Relaxed structures: CdSnS2

Films of CdSnS2 with (110) faces were cut to different thicknesses. Each has the bulk's composition, and bare surfaces. Indices refer to the conventional cell of the ordered crystal (P4/mmm). On the cubic axes of the simpler crystal in which Sn and Cd aren't told apart, (110) is of the type {100}. The in-plane lattice was held at the bulk's, and all atoms relaxed.

CdSnS2 (P4/mmm), relaxed in PBEsol (Quantum ESPRESSO):
{"group": "P4/mmm", "cell": {"a": 3.93, "c": 5.551}, "sites": [["Cd", "1d", 0.5, 0.5, 0.5], ["S", "1b", 0, 0, 0.5], ["S", "1c", 0.5, 0.5, 0], ["Sn", "1a", 0, 0, 0]]}

The (110) surface of CdSnS2 (P4/mmm), 5.6 Å film, relaxed in PBEsol (Quantum ESPRESSO):
8
Lattice="5.5516 0 0 0 5.5582 0 0 0 15.7861" pbc="T T F"
Sn 0 2.085 6.391
S 2.776 2.085 6.451
S 0 4.864 6.755
Cd 2.776 4.864 6.775
S 0 2.085 9.031
Cd 2.776 2.085 9.011
S 2.776 4.864 9.335
Sn 0 4.864 9.395

The (110) surface of CdSnS2 (P4/mmm), 8.4 Å film, relaxed in PBEsol (Quantum ESPRESSO):
12
Lattice="5.5516 0 0 0 5.5582 0 0 0 18.5719" pbc="T T F"
Sn 0 2.085 6.491
S 0 4.864 6.507
S 2.776 2.085 6.678
Cd 2.776 4.864 6.662
S 0 2.085 9.286
Cd 2.776 2.085 9.286
Sn 0 4.864 9.286
S 2.776 4.864 9.286
S 2.776 2.085 11.894
Cd 2.776 4.864 11.91
Sn 0 2.085 12.08
S 0 4.864 12.065

The (110) surface of CdSnS2 (P4/mmm), 11.1 Å film, relaxed in PBEsol (Quantum ESPRESSO):
16
Lattice="5.5516 0 0 0 5.5582 0 0 0 21.3577" pbc="T T F"
Sn 0 2.086 6.38
S 2.776 2.086 6.633
S 0 4.865 6.613
Cd 2.776 4.865 6.759
S 0 2.086 9.051
Cd 2.776 2.085 9.233
Sn 0 4.865 9.254
S 2.776 4.865 9.444
S 2.776 2.085 11.914
Sn 0 2.085 12.104
Cd 2.776 4.864 12.124
S 0 4.864 12.307
Cd 2.776 2.085 14.599
S 0 2.085 14.744
S 2.776 4.864 14.725
Sn 0 4.864 14.977
